Relaxed structures: Y2O3

In Y2O3, one Y atom in 18 was replaced by Nb, Ta or W. All runs used one cell of 45 atoms, in which the atoms and the lattice relaxed.

Nb substituting for Y in Y2O3 (P-3m1), 1 in 18, spin-polarized, relaxed in r2SCAN:
{"group": "R3m", "cell": {"a": 10.947, "c": 17.432}, "sites": [["Nb", "3a", 0, 0, 0.0296], ["O", "3a", 0, 0, 0.2295], ["O", "3a", 0, 0, 0.5603], ["O", "3a", 0, 0, 0.9017], ["O", "9b", 0.1079, 0.2158, 0.9948], ["O", "9b", 0.1098, 0.5549, 0.9943], ["O", "9b", 0.1111, 0.2221, 0.6591], ["O", "9b", 0.2167, 0.1083, 0.7792], ["O", "9b", 0.2193, 0.1096, 0.1098], ["O", "9b", 0.2209, 0.4419, 0.1107], ["O", "18c", 0, 0.3347, 0.5619], ["Y", "3a", 0, 0, 0.3612], ["Y", "3a", 0, 0, 0.6942], ["Y", "9b", 0.1095, 0.219, 0.8614], ["Y", "9b", 0.1101, 0.5551, 0.1935], ["Y", "9b", 0.1105, 0.2209, 0.1924], ["Y", "18c", 0.0024, 0.3353, 0.6943]]}

Nb substituting for Y in Y2O3 (P-3m1), 1 in 18, spin-polarized, relaxed in PBEsol:
{"group": "R3m", "cell": {"a": 10.892, "c": 17.227}, "sites": [["Nb", "3a", 0, 0, 0.0308], ["O", "3a", 0, 0, 0.2302], ["O", "3a", 0, 0, 0.5601], ["O", "3a", 0, 0, 0.9031], ["O", "9b", 0.1078, 0.2156, 0.995], ["O", "9b", 0.1094, 0.5547, 0.9945], ["O", "9b", 0.111, 0.5555, 0.3257], ["O", "9b", 0.2154, 0.1077, 0.7796], ["O", "9b", 0.2157, 0.1079, 0.1093], ["O", "9b", 0.2208, 0.4416, 0.1106], ["O", "18c", 0.0001, 0.335, 0.5617], ["Y", "3a", 0, 0, 0.3615], ["Y", "3a", 0, 0, 0.6942], ["Y", "9b", 0.1091, 0.2182, 0.8614], ["Y", "9b", 0.1099, 0.5549, 0.1933], ["Y", "9b", 0.1102, 0.2204, 0.1921], ["Y", "18c", 0.0026, 0.3357, 0.6943]]}

Nb substituting for Y in Y2O3 (P-3m1), 1 in 18, spin-polarized, relaxed in r2SCAN+rVV10:
{"group": "R3m", "cell": {"a": 10.928, "c": 17.331}, "sites": [["Nb", "3a", 0, 0, 0.03], ["O", "3a", 0, 0, 0.2294], ["O", "3a", 0, 0, 0.5601], ["O", "3a", 0, 0, 0.9017], ["O", "9b", 0.1079, 0.2158, 0.995], ["O", "9b", 0.1098, 0.5549, 0.9944], ["O", "9b", 0.1111, 0.2221, 0.6591], ["O", "9b", 0.2169, 0.1084, 0.7791], ["O", "9b", 0.2194, 0.1097, 0.1098], ["O", "9b", 0.221, 0.442, 0.1107], ["O", "18c", 0.0001, 0.3347, 0.5618], ["Y", "3a", 0, 0, 0.3615], ["Y", "3a", 0, 0, 0.6942], ["Y", "9b", 0.1095, 0.219, 0.8613], ["Y", "9b", 0.1101, 0.555, 0.1933], ["Y", "9b", 0.1105, 0.221, 0.1922], ["Y", "18c", 0.0023, 0.3352, 0.6945]]}

Ta substituting for Y in Y2O3 (P-3m1), 1 in 18, spin-polarized, relaxed in r2SCAN:
{"group": "R3m", "cell": {"a": 10.929, "c": 17.577}, "sites": [["O", "3a", 0, 0, 0.2217], ["O", "3a", 0, 0, 0.5143], ["O", "3a", 0, 0, 0.8984], ["O", "9b", 0.096, 0.1919, 0.6598], ["O", "9b", 0.1087, 0.2174, 0.3303], ["O", "9b", 0.1096, 0.2192, 0.9925], ["O", "9b", 0.2079, 0.4159, 0.1086], ["O", "9b", 0.2148, 0.4296, 0.7755], ["O", "9b", 0.2191, 0.4381, 0.4457], ["O", "18c", 0.001, 0.336, 0.2326], ["Ta", "3a", 0, 0, 0.71], ["Y", "3a", 0, 0, 0.0281], ["Y", "3a", 0, 0, 0.3704], ["Y", "9b", 0.1072, 0.5536, 0.1927], ["Y", "9b", 0.1083, 0.5541, 0.8624], ["Y", "9b", 0.1101, 0.2202, 0.8612], ["Y", "18c", 0.0015, 0.3338, 0.6959]]}

Ta substituting for Y in Y2O3 (P-3m1), 1 in 18, spin-polarized, relaxed in PBEsol:
{"group": "R3m", "cell": {"a": 10.863, "c": 17.427}, "sites": [["O", "3a", 0, 0, 0.2228], ["O", "3a", 0, 0, 0.5135], ["O", "3a", 0, 0, 0.8993], ["O", "9b", 0.0953, 0.1907, 0.6591], ["O", "9b", 0.1093, 0.2185, 0.3305], ["O", "9b", 0.1098, 0.2195, 0.9926], ["O", "9b", 0.2078, 0.4156, 0.1085], ["O", "9b", 0.215, 0.4301, 0.7755], ["O", "9b", 0.2212, 0.4423, 0.4457], ["O", "18c", 0.0011, 0.3361, 0.2326], ["Ta", "3a", 0, 0, 0.7117], ["Y", "3a", 0, 0, 0.0286], ["Y", "3a", 0, 0, 0.3693], ["Y", "9b", 0.1072, 0.5536, 0.1922], ["Y", "9b", 0.108, 0.554, 0.8623], ["Y", "9b", 0.1099, 0.2198, 0.8614], ["Y", "18c", 0.0021, 0.3337, 0.6959]]}

Ta substituting for Y in Y2O3 (P-3m1), 1 in 18, spin-polarized, relaxed in r2SCAN+rVV10:
{"group": "R3m", "cell": {"a": 10.904, "c": 17.486}, "sites": [["O", "3a", 0, 0, 0.2322], ["O", "3a", 0, 0, 0.556], ["O", "3a", 0, 0, 0.8495], ["O", "9b", 0.0961, 0.1922, 0.9932], ["O", "9b", 0.109, 0.218, 0.6635], ["O", "9b", 0.1097, 0.2194, 0.326], ["O", "9b", 0.2087, 0.4174, 0.4419], ["O", "9b", 0.2155, 0.431, 0.109], ["O", "9b", 0.2198, 0.4396, 0.7788], ["O", "18c", 0.0009, 0.3359, 0.5657], ["Ta", "3a", 0, 0, 0.0438], ["Y", "3a", 0, 0, 0.3621], ["Y", "3a", 0, 0, 0.7032], ["Y", "9b", 0.1075, 0.5537, 0.5257], ["Y", "9b", 0.1084, 0.5542, 0.1955], ["Y", "9b", 0.11, 0.2199, 0.1945], ["Y", "18c", 0.0015, 0.3335, 0.0292]]}

W substituting for Y in Y2O3 (P-3m1), 1 in 18, spin-polarized, relaxed in r2SCAN:
{"group": "R3m", "cell": {"a": 10.922, "c": 17.541}, "sites": [["O", "3a", 0, 0, 0.2309], ["O", "3a", 0, 0, 0.5566], ["O", "3a", 0, 0, 0.8472], ["O", "9b", 0.0957, 0.1914, 0.9926], ["O", "9b", 0.1093, 0.2187, 0.6643], ["O", "9b", 0.1096, 0.2192, 0.3254], ["O", "9b", 0.2078, 0.4156, 0.442], ["O", "9b", 0.2155, 0.431, 0.1087], ["O", "9b", 0.2222, 0.1111, 0.1127], ["O", "18c", 0.0008, 0.3357, 0.5655], ["W", "3a", 0, 0, 0.0484], ["Y", "3a", 0, 0, 0.3611], ["Y", "3a", 0, 0, 0.7034], ["Y", "9b", 0.1083, 0.5542, 0.527], ["Y", "9b", 0.1084, 0.5542, 0.1954], ["Y", "9b", 0.1101, 0.2203, 0.1942], ["Y", "18c", 0.0001, 0.3356, 0.6955]]}

W substituting for Y in Y2O3 (P-3m1), 1 in 18, spin-polarized, relaxed in PBEsol:
{"group": "R3m", "cell": {"a": 10.86, "c": 17.378}, "sites": [["O", "3a", 0, 0, 0.2316], ["O", "3a", 0, 0, 0.5573], ["O", "3a", 0, 0, 0.8461], ["O", "9b", 0.095, 0.1901, 0.9923], ["O", "9b", 0.1097, 0.2193, 0.6643], ["O", "9b", 0.1097, 0.2194, 0.3255], ["O", "9b", 0.2078, 0.4155, 0.442], ["O", "9b", 0.2155, 0.431, 0.1087], ["O", "9b", 0.2205, 0.1102, 0.1127], ["O", "18c", 0.0008, 0.3359, 0.5655], ["W", "3a", 0, 0, 0.0498], ["Y", "3a", 0, 0, 0.3615], ["Y", "3a", 0, 0, 0.7029], ["Y", "9b", 0.1082, 0.5541, 0.1955], ["Y", "9b", 0.1083, 0.5542, 0.5265], ["Y", "9b", 0.1099, 0.2199, 0.1941], ["Y", "18c", 0.0001, 0.3359, 0.6955]]}

W substituting for Y in Y2O3 (P-3m1), 1 in 18, spin-polarized, relaxed in r2SCAN+rVV10:
{"group": "R3m", "cell": {"a": 10.899, "c": 17.452}, "sites": [["O", "3a", 0, 0, 0.2311], ["O", "3a", 0, 0, 0.5574], ["O", "3a", 0, 0, 0.8483], ["O", "9b", 0.0959, 0.1918, 0.9926], ["O", "9b", 0.1095, 0.2191, 0.6642], ["O", "9b", 0.1097, 0.2194, 0.3256], ["O", "9b", 0.2084, 0.4169, 0.442], ["O", "9b", 0.2162, 0.4323, 0.1089], ["O", "9b", 0.222, 0.111, 0.1125], ["O", "18c", 0.0007, 0.3357, 0.5653], ["W", "3a", 0, 0, 0.0484], ["Y", "3a", 0, 0, 0.3617], ["Y", "3a", 0, 0, 0.7031], ["Y", "9b", 0.1085, 0.5542, 0.5266], ["Y", "9b", 0.1086, 0.5543, 0.1952], ["Y", "9b", 0.1101, 0.2202, 0.1941], ["Y", "18c", 0.0002, 0.3357, 0.6955]]}
